Relaxed structures: In3Ga2N5

In In3Ga2N5, every In atom was replaced by Al, Sc or Sb. Each began in the structure of In3Ga2N5, and the atoms and the lattice relaxed within its symmetry.

In3Ga2N5 (I-4m2), relaxed in PBEsol (VASP):
{"group": "I-4m2", "cell": {"a": 3.374, "c": 24.127}, "sites": [["Ga", "4e", 0, 0, 0.2933], ["In", "2b", 0, 0, 0.5], ["In", "4e", 0, 0, 0.109], ["N", "2c", 0, 0.5, 0.25], ["N", "4f", 0, 0.5, 0.0545], ["N", "4f", 0, 0.5, 0.6639]]}

In3Ga2N5 (I-4m2), relaxed in optPBE-vdW (VASP):
{"group": "I-4m2", "cell": {"a": 3.424, "c": 24.501}, "sites": [["Ga", "4e", 0, 0, 0.2066], ["In", "2a", 0, 0, 0], ["In", "4e", 0, 0, 0.3912], ["N", "2d", 0, 0.5, 0.75], ["N", "4f", 0, 0.5, 0.1636], ["N", "4f", 0, 0.5, 0.5544]]}

Al3Ga2N5 (I-4m2), relaxed in PBEsol (VASP):
{"group": "I-4m2", "cell": {"a": 3.132, "c": 22.076}, "sites": [["Al", "2b", 0, 0, 0.5], ["Al", "4e", 0, 0, 0.0977], ["Ga", "4e", 0, 0, 0.3018], ["N", "2c", 0, 0.5, 0.25], ["N", "4f", 0, 0.5, 0.0489], ["N", "4f", 0, 0.5, 0.646]]}

Al3Ga2N5 (I-4m2), relaxed in optPBE-vdW (VASP):
{"group": "I-4m2", "cell": {"a": 3.161, "c": 22.296}, "sites": [["Al", "2a", 0, 0, 0], ["Al", "4e", 0, 0, 0.4028], ["Ga", "4e", 0, 0, 0.1978], ["N", "2d", 0, 0.5, 0.75], ["N", "4f", 0, 0.5, 0.1451], ["N", "4f", 0, 0.5, 0.5486]]}

Sc3Ga2N5 (I-4m2), relaxed in PBEsol (VASP):
{"group": "I-4m2", "cell": {"a": 3.322, "c": 23.648}, "sites": [["Ga", "4e", 0, 0, 0.2954], ["N", "2c", 0, 0.5, 0.25], ["N", "4f", 0, 0.5, 0.0533], ["N", "4f", 0, 0.5, 0.6591], ["Sc", "2b", 0, 0, 0.5], ["Sc", "4e", 0, 0, 0.1064]]}

Sc3Ga2N5 (I-4m2), relaxed in optPBE-vdW (VASP):
{"group": "I-4m2", "cell": {"a": 3.365, "c": 23.928}, "sites": [["Ga", "4e", 0, 0, 0.2043], ["N", "2d", 0, 0.5, 0.75], ["N", "4f", 0, 0.5, 0.1584], ["N", "4f", 0, 0.5, 0.5531], ["Sc", "2a", 0, 0, 0], ["Sc", "4e", 0, 0, 0.394]]}

Sb3Ga2N5 (I-4m2), unstable to distortion according to a learned potential, relaxed in PBEsol (VASP):
{"group": "I-4m2", "cell": {"a": 3.215, "c": 29.114}, "sites": [["Ga", "4e", 0, 0, 0.2117], ["N", "2d", 0, 0.5, 0.75], ["N", "4f", 0, 0.5, 0.1739], ["N", "4f", 0, 0.5, 0.5421], ["Sb", "2a", 0, 0, 0], ["Sb", "4e", 0, 0, 0.3783]]}

Sb3Ga2N5 (I-4m2), unstable to distortion according to a learned potential, relaxed in optPBE-vdW (VASP):
{"group": "I-4m2", "cell": {"a": 3.27, "c": 29.569}, "sites": [["Ga", "4e", 0, 0, 0.2118], ["N", "2d", 0, 0.5, 0.75], ["N", "4f", 0, 0.5, 0.1741], ["N", "4f", 0, 0.5, 0.5417], ["Sb", "2a", 0, 0, 0], ["Sb", "4e", 0, 0, 0.3777]]}

Sc3Ga2N5 (I-4m2), held on the lattice of In3Ga2N5, relaxed in r2SCAN (VASP):
{"group": "I-4m2", "cell": {"a": 3.384, "c": 24.19}, "sites": [["Ga", "4e", 0, 0, 0.2952], ["N", "2c", 0, 0.5, 0.25], ["N", "4f", 0, 0.5, 0.0535], ["N", "4f", 0, 0.5, 0.6593], ["Sc", "2b", 0, 0, 0.5], ["Sc", "4e", 0, 0, 0.1067]]}

Sc3Ga2N5 (I-4m2), held on the lattice of In3Ga2N5, relaxed in PBEsol (VASP):
{"group": "I-4m2", "cell": {"a": 3.375, "c": 24.12}, "sites": [["Ga", "4e", 0, 0, 0.2045], ["N", "2d", 0, 0.5, 0.75], ["N", "4f", 0, 0.5, 0.1586], ["N", "4f", 0, 0.5, 0.5532], ["Sc", "2a", 0, 0, 0], ["Sc", "4e", 0, 0, 0.3938]]}

Sc3Ga2N5 (I-4m2), held on the lattice of In3Ga2N5, relaxed in optPBE-vdW (VASP):
{"group": "I-4m2", "cell": {"a": 3.425, "c": 24.495}, "sites": [["Ga", "4e", 0, 0, 0.2041], ["N", "2d", 0, 0.5, 0.75], ["N", "4f", 0, 0.5, 0.1577], ["N", "4f", 0, 0.5, 0.553], ["Sc", "2a", 0, 0, 0], ["Sc", "4e", 0, 0, 0.3943]]}
